Crystal record: CrV2MoN4 (P-3m1)

This crystal was built from CrV2MoN4 (P3m1; itself made from MoN by substitution) by rearranging the V and Cr atoms into a pattern of space group P-3m1.

Method
The geometry is from r2SCAN (VASP, 520 eV cutoff) under symmetry constraints. Values from PBEsol (VASP) and the machine-learned potential SevenNet-l3i5 follow a separate relaxation.

Computing times, on virtual CPUs of a shared Intel Xeon server
Method | k-points | One run
r2SCAN (VASP) | 14×14×2 | not given
PBEsol (VASP) | 14×14×2 | not given
v2-sregTM (VASP) | 14×14×2 | not given
SevenNet-l3i5 | n/a | 1.3 s on 1 CPU
PBEsol+DMFT (w2dynamics) | 16×16×2 | 29 min on 16 CPUs
One run is the wall time to compute the 16-atom cell from scratch, at fixed geometry with those k-points, plus any analysis of its bands, orbitals and charges, which differs between methods. DMFT's k-points and times are for primitive cells, which can have fewer atoms, and one run covers its bands and all the iterations of its loop.

The properties listed below are for a state with no moment on Cr. The density of states is a broadened average over interpolated bands, and can be 20% or more from the value at the Fermi level itself.

Structure
The crystal is trigonal (P-3m1). Its primitive cell in fractional coordinates:
a, b, c = 2.754, 2.754, 21.424 Å; α, β, γ = 90°, 90°, 120°
N 0.3333 0.6667 0.1809
N 0.3333 0.6667 0.6807
N 0.6667 0.3333 0.3191
N 0.6667 0.3333 0.8193
N 0.6667 0.3333 0.4401
N 0.6667 0.3333 0.9374
N 0.3333 0.6667 0.0599
N 0.3333 0.6667 0.5626
V 0 0 0.121
V 0 0 0.998
V 0 0 0.502
V 0 0 0.379
Cr 0 0 0.6224
Cr 0 0 0.8776
Mo 0 0 0.25
Mo 0 0 0.75

Stability
At 0 K, SevenNet-l3i5 finds it unstable, with imaginary vibration at the zone centre (down to 37i cm⁻¹). In r2SCAN another ordering, of space group P-3m1, lies 52 meV/atom lower.

Properties
Property | r2SCAN | PBEsol | SevenNet-l3i5
Formation energy (eV/atom) | −0.893 | −1.005 | −0.761
Volume per atom (Å³) | 8.79 | 8.60 | 9.09
Bulk modulus (GPa) | n/a | n/a | 306
Density of states within 0.4 eV of E_F (states/eV per atom) | 0.46 | 0.46 | n/a

It has no band gap in r2SCAN, and the states at the Fermi level are mainly V d and Cr d. Dynamical mean-field theory (PBEsol+DMFT in w2dynamics; U = 5.7 eV and J = 0.7 eV on Cr d; U = 3.7 eV and J = 0.53 eV on Mo d; U = 5.8 eV and J = 0.64 eV on V d; a static U of 6 eV on N p) describes the paramagnet at 600 K. Such results depend on U and J, and some true Mott insulators stay metals. The paramagnet is a Fermi liquid. It has a mass enhancement of 1.3 and no large unscreened d moment.